Relaxed structures: Ba4ScNb3O12

One point defect at a time was put into Ba4ScNb3O12: O vacancy (next to 1 Nb and 1 Sc); Nb vacancy. The perfect cell has 40 atoms. Its lattice was held, and the atoms relaxed.

Ba4ScNb3O12 (Im-3m), relaxed in r2SCAN:
{"group": "Im-3m", "cell": {"a": 8.22}, "sites": [["Ba", "8c", 0.25, 0.25, 0.25], ["Nb", "6b", 0, 0, 0.5], ["O", "12d", 0, 0.25, 0.5], ["O", "12e", 0, 0, 0.2572], ["Sc", "2a", 0, 0, 0]]}

Ba4ScNb3O12 (Im-3m), relaxed in PBEsol:
{"group": "Im-3m", "cell": {"a": 8.167}, "sites": [["Ba", "8c", 0.25, 0.25, 0.25], ["Nb", "6b", 0, 0, 0.5], ["O", "12d", 0, 0.25, 0.5], ["O", "12e", 0, 0, 0.2566], ["Sc", "2a", 0, 0, 0]]}

Ba4ScNb3O12 (Im-3m), relaxed in r2SCAN+D3(BJ)-ATM:
{"group": "Im-3m", "cell": {"a": 8.203}, "sites": [["Ba", "8c", 0.25, 0.25, 0.25], ["Nb", "6b", 0, 0, 0.5], ["O", "12d", 0, 0.25, 0.5], ["O", "12e", 0, 0, 0.257], ["Sc", "2a", 0, 0, 0]]}

A neutral O vacancy (next to 1 Nb and 1 Sc) in Ba4ScNb3O12 (Im-3m), 40-atom cell, relaxed in r2SCAN:
{"group": "P4mm", "cell": {"a": 8.22, "c": 8.22}, "sites": [["Ba", "4d", 0.2494, 0.2494, 0.2492], ["Ba", "4d", 0.2516, 0.2516, 0.7506], ["Nb", "1a", 0, 0, 0.4989], ["Nb", "1b", 0.5, 0.5, 0.0007], ["Nb", "2c", 0, 0.5, 0.0005], ["Nb", "2c", 0, 0.5, 0.5008], ["O", "1a", 0, 0, 0.252], ["O", "1b", 0.5, 0.5, 0.2434], ["O", "1b", 0.5, 0.5, 0.7574], ["O", "2c", 0, 0.5, 0.2477], ["O", "2c", 0, 0.5, 0.7519], ["O", "4e", 0, 0.2476, 0.5034], ["O", "4e", 0, 0.2556, 0.9965], ["O", "4f", 0.242, 0.5, 0.499], ["O", "4f", 0.2499, 0.5, 0.001], ["Sc", "1a", 0, 0, 0.0044], ["Sc", "1b", 0.5, 0.5, 0.4993]]}

A neutral O vacancy (next to 1 Nb and 1 Sc) in Ba4ScNb3O12 (Im-3m), 40-atom cell, relaxed in PBEsol:
{"group": "P4mm", "cell": {"a": 8.167, "c": 8.167}, "sites": [["Ba", "4d", 0.2502, 0.2502, 0.2496], ["Ba", "4d", 0.2528, 0.2528, 0.7503], ["Nb", "1a", 0, 0, 0.4971], ["Nb", "1b", 0.5, 0.5, 0.0009], ["Nb", "2c", 0, 0.5, 0.0005], ["Nb", "2c", 0, 0.5, 0.501], ["O", "1a", 0, 0, 0.253], ["O", "1b", 0.5, 0.5, 0.244], ["O", "1b", 0.5, 0.5, 0.7568], ["O", "2c", 0, 0.5, 0.2483], ["O", "2c", 0, 0.5, 0.7514], ["O", "4e", 0, 0.2479, 0.5037], ["O", "4e", 0, 0.2547, 0.9957], ["O", "4f", 0.2431, 0.5, 0.4992], ["O", "4f", 0.2499, 0.5, 0.001], ["Sc", "1a", 0, 0, 0.0048], ["Sc", "1b", 0.5, 0.5, 0.4992]]}

A neutral O vacancy (next to 1 Nb and 1 Sc) in Ba4ScNb3O12 (Im-3m), 40-atom cell, relaxed in r2SCAN+D3(BJ)-ATM:
{"group": "P4mm", "cell": {"a": 8.203, "c": 8.203}, "sites": [["Ba", "4d", 0.2494, 0.2494, 0.2493], ["Ba", "4d", 0.2516, 0.2516, 0.7506], ["Nb", "1a", 0, 0, 0.4993], ["Nb", "1b", 0.5, 0.5, 0.0007], ["Nb", "2c", 0, 0.5, 0.0004], ["Nb", "2c", 0, 0.5, 0.5008], ["O", "1a", 0, 0, 0.2519], ["O", "1b", 0.5, 0.5, 0.2435], ["O", "1b", 0.5, 0.5, 0.7573], ["O", "2c", 0, 0.5, 0.2477], ["O", "2c", 0, 0.5, 0.7519], ["O", "4e", 0, 0.2477, 0.5036], ["O", "4e", 0, 0.2554, 0.9962], ["O", "4f", 0.2423, 0.5, 0.499], ["O", "4f", 0.2498, 0.5, 0.001], ["Sc", "1a", 0, 0, 0.004], ["Sc", "1b", 0.5, 0.5, 0.4993]]}

A neutral Nb vacancy in Ba4ScNb3O12 (Im-3m), 40-atom cell, relaxed in r2SCAN:
{"group": "C2", "cell": {"a": 11.625, "b": 11.625, "c": 8.22, "beta": 90.0}, "sites": [["Ba", "4c", 0.0007, 0.7626, 0.2655], ["Ba", "4c", 0.0012, 0.2332, 0.7356], ["Ba", "4c", 0.2361, 0.9989, 0.735], ["Ba", "4c", 0.2361, 0.997, 0.264], ["Nb", "2a", 0, 0.487, 0], ["Nb", "4c", 0.2436, 0.7434, 0.0071], ["Nb", "4c", 0.2494, 0.2494, 0.4893], ["O", "4c", 0, 0.9991, 0.7635], ["O", "4c", 0.0001, 0.5059, 0.2367], ["O", "4c", 0.123, 0.3779, 0.0004], ["O", "4c", 0.1272, 0.6285, 0.9992], ["O", "4c", 0.1278, 0.3718, 0.5007], ["O", "4c", 0.1287, 0.6284, 0.4996], ["O", "4c", 0.1292, 0.1347, 0.0035], ["O", "4c", 0.1345, 0.8715, 0.9967], ["O", "4c", 0.1349, 0.134, 0.5104], ["O", "4c", 0.1352, 0.8642, 0.4895], ["O", "4c", 0.249, 0.2505, 0.2493], ["O", "4c", 0.2491, 0.2504, 0.7583], ["Sc", "2a", 0, 0, 0], ["Sc", "2b", 0, 0.5003, 0.5]]}

A neutral Nb vacancy in Ba4ScNb3O12 (Im-3m), 40-atom cell, relaxed in PBEsol:
{"group": "C2", "cell": {"a": 11.55, "b": 11.55, "c": 8.167, "beta": 90.0}, "sites": [["Ba", "4c", 0.0006, 0.7629, 0.2658], ["Ba", "4c", 0.001, 0.2325, 0.7354], ["Ba", "4c", 0.2355, 0.9987, 0.7348], ["Ba", "4c", 0.2355, 0.9971, 0.2643], ["Nb", "2a", 0, 0.4882, 0], ["Nb", "4c", 0.2443, 0.744, 0.0061], ["Nb", "4c", 0.2494, 0.2493, 0.4912], ["O", "4c", 0, 0.9991, 0.7621], ["O", "4c", 0.0002, 0.5062, 0.2376], ["O", "4c", 0.1238, 0.3772, 0.0002], ["O", "4c", 0.1266, 0.6279, 0.9994], ["O", "4c", 0.1277, 0.3719, 0.5009], ["O", "4c", 0.1285, 0.1343, 0.0031], ["O", "4c", 0.1286, 0.6283, 0.4994], ["O", "4c", 0.1339, 0.133, 0.51], ["O", "4c", 0.1341, 0.8722, 0.9971], ["O", "4c", 0.1342, 0.8652, 0.4899], ["O", "4c", 0.249, 0.2505, 0.2488], ["O", "4c", 0.2491, 0.2504, 0.7564], ["Sc", "2a", 0, 0.9999, 0], ["Sc", "2b", 0, 0.5003, 0.5]]}

A neutral Nb vacancy in Ba4ScNb3O12 (Im-3m), 40-atom cell, relaxed in r2SCAN+D3(BJ)-ATM:
{"group": "C2", "cell": {"a": 11.6, "b": 11.6, "c": 8.203, "beta": 90.0}, "sites": [["Ba", "4c", 0.0006, 0.7626, 0.2654], ["Ba", "4c", 0.0011, 0.2333, 0.7356], ["Ba", "4c", 0.236, 0.9989, 0.7351], ["Ba", "4c", 0.2361, 0.9972, 0.264], ["Nb", "2a", 0, 0.4874, 0], ["Nb", "4c", 0.2438, 0.7436, 0.0066], ["Nb", "4c", 0.2494, 0.2494, 0.49], ["O", "4c", 0, 0.9991, 0.7631], ["O", "4c", 0.0001, 0.5057, 0.2369], ["O", "4c", 0.1232, 0.3777, 0.0004], ["O", "4c", 0.127, 0.6282, 0.9993], ["O", "4c", 0.1277, 0.3718, 0.5007], ["O", "4c", 0.1287, 0.6284, 0.4996], ["O", "4c", 0.1291, 0.1345, 0.0032], ["O", "4c", 0.1343, 0.8715, 0.9969], ["O", "4c", 0.1346, 0.1338, 0.5097], ["O", "4c", 0.1349, 0.8646, 0.4902], ["O", "4c", 0.249, 0.2505, 0.249], ["O", "4c", 0.2491, 0.2503, 0.7578], ["Sc", "2a", 0, 0, 0], ["Sc", "2b", 0, 0.5003, 0.5]]}
